Relaxed structures: YF3

The amount of Ti in YF3 was varied, by putting it in place of one Y atom in cells of 32 and 16 atoms. In each cell the atoms and the lattice relaxed.

YF3 (Pnma), relaxed in r2SCAN (VASP) (doubtful: it relaxed to a cell whose proportions differ from the given one's by over 8%):
{"group": "Pnma", "cell": {"a": 6.383, "b": 6.857, "c": 4.364}, "sites": [["F", "4c", 0.0221, 0.25, 0.9129], ["F", "8d", 0.1654, 0.0632, 0.3808], ["Y", "4c", 0.1312, 0.75, 0.5625]]}

Ti substituting for Y in YF3 (Pnma), 12.5% Ti, spin-polarized, relaxed in PBE (Quantum ESPRESSO):
32
Lattice="6.1315 0 -4.8255 -6.1027 0 -4.7888 0.0144 6.8554 -4.8071" pbc="T T T"
F -0.9 6.436 -12.743
Y 0.878 5.137 -12.179
F -0.217 5.123 -10.259
Y -2.224 5.091 -9.417
Y 3.894 5.192 -9.435
F 0.257 1.714 -8.962
F -4.046 3.763 -8.859
F 2.083 3.916 -8.909
F -4.034 6.367 -8.89
F 2.071 6.52 -8.877
F -2.761 1.714 -7.975
F 3.342 1.714 -7.986
F 5.14 3.862 -7.963
F -0.914 3.847 -7.936
F -0.977 6.421 -7.944
Y 0.864 5.146 -7.372
Y -0.737 1.714 -6.976
F -3.215 5.116 -6.6
F 2.902 5.167 -6.618
F -5.14 2.991 -6.455
F 1.1 0.464 -6.389
F 1.1 2.964 -6.389
F -2.058 0.431 -5.566
F -2.058 2.996 -5.566
F 3.901 0.494 -5.544
F 3.901 2.934 -5.544
F -0.231 5.16 -5.452
Y -3.879 1.714 -5.015
Ti 2.223 1.714 -4.859
F 0.347 1.714 -4.182
Y -0.883 1.714 -2.212
F 0.963 0.437 -1.666

Ti substituting for Y in YF3 (Pnma), 25% Ti, spin-polarized, relaxed in PBE (Quantum ESPRESSO):
16
Lattice="-0.0321 0 4.7798 -6.0161 0 0.041 0 -6.8149 0" pbc="T T T"
Y -2.245 -1.704 0.228
F -5.713 -5.111 0.633
F -4.033 -3.015 0.76
F -4.033 -0.393 0.76
F -2.72 -5.111 1.519
F -0.95 -3 1.68
F -0.95 -0.407 1.68
Y -5.185 -1.704 2.292
Y -0.831 -5.111 2.63
F -3.133 -1.704 2.965
F -4.979 -6.347 3.249
F -4.979 -3.875 3.249
F -2.234 -6.333 4.038
F -2.234 -3.889 4.038
F -0.282 -1.704 4.153
Ti -3.886 -5.111 4.692

Ti substituting for Y in YF3 (Pnma), 25% Ti, spin-polarized, relaxed in r2SCAN (VASP):
16
Lattice="-0.0634 0 4.5461 -6.0705 0 0.078 0 -6.7044 0" pbc="T T T"
Y -2.279 -1.676 0.284
F -5.859 -5.028 0.511
F -4.106 -2.992 0.688
F -4.106 -0.36 0.688
F -2.783 -5.028 1.553
F -0.982 -2.966 1.667
F -0.982 -0.386 1.667
Y -5.254 -1.676 2.175
Y -0.839 -5.028 2.602
F -3.133 -1.676 2.726
F -4.982 -6.247 3.042
F -4.982 -3.81 3.042
F -2.277 -6.246 3.906
F -2.277 -3.81 3.906
F -0.271 -1.676 4.054
Ti -3.957 -5.028 4.48
